HfCuIn (P63mc)

This crystal was built from HfCuSn (P63mc) by replacing Sn by In.

The geometry is from r2SCAN (our DFT code, 500 eV cutoff) under symmetry constraints. Values from the hybrid HSE06 (our DFT code), PBEsol (our DFT code) and the machine-learned potential PET-OMat-S follow a separate relaxation.

Computing times, on virtual CPUs of a shared AMD EPYC server
Method | k-points | One run
r2SCAN (our DFT code) | 10×10×6 | 90 s on 1 CPU
PBEsol (our DFT code) | 10×10×6 | 51 s on 1 CPU
r2SCAN+SOC (our DFT code) | 10×10×6 | 86 s on 2 CPUs
mBEEF (VASP) | 10×10×6 | not given
HSE06 (our DFT code) | 8×8×5 | 67 s on 6 CPUs
PET-OMat-S | n/a | under 1 s on 1 CPU
One run is the wall time to compute the 6-atom cell from scratch, at fixed geometry with those k-points, plus any analysis of its bands, orbitals and charges, which differs between methods.

HSE06 tends to make a metal's bands too wide and its moments too large, so a GGA is often nearer to measurement. The density of states is a broadened average over interpolated bands, and can be 20% or more from the value at the Fermi level itself.

Formation energy (eV/atom): r2SCAN gives −0.222, HSE06 gives −0.211, PBEsol gives −0.193, PET-OMat-S gives −0.152
Volume per atom (Å³): r2SCAN gives 18.56, HSE06 gives 18.77, PBEsol gives 18.12, PET-OMat-S gives 18.76
Bulk modulus (GPa): HSE06 gives 110, PBEsol gives 118, PET-OMat-S gives 104
Density of states at E_F (states/eV per atom): r2SCAN gives 0.23, HSE06 gives 0.18, PBEsol gives 0.27
Shear modulus (GPa): HSE06 gives 68, PBEsol gives 66, PET-OMat-S gives 55
Debye temperature from elasticity (K): HSE06 gives 316, PBEsol gives 311, PET-OMat-S gives 286
Highest phonon at Γ (cm⁻¹): r2SCAN gives 213, HSE06 gives 211, PBEsol gives 219, PET-OMat-S gives 207

It has no band gap in r2SCAN, and the states at the Fermi level are mainly Hf d. It has none in HSE06 either.

At 0 K, r2SCAN finds no imaginary vibration at the zone centre.

Hexagonal, P63mc (No. 186), with a = 4.392 Å, c = 6.666 Å
Cu 2b (1/3, 2/3, 0.171)
In 2b (2/3, 1/3, 0.264)
Hf 2a (0, 0, 0.001)